Relaxed structures: Al2PAs

In Al2PAs, every Al atom was replaced by Ga or In. Each began in the structure of Al2PAs, and the atoms and the lattice relaxed within its symmetry.

Ga2PAs (P-4m2), held on the lattice of Al2PAs, relaxed in r2SCAN:
{"group": "P-4m2", "cell": {"a": 3.946, "c": 5.568}, "sites": [["As", "1b", 0.5, 0.5, 0], ["Ga", "2g", 0, 0.5, 0.2585], ["P", "1d", 0, 0, 0.5]]}
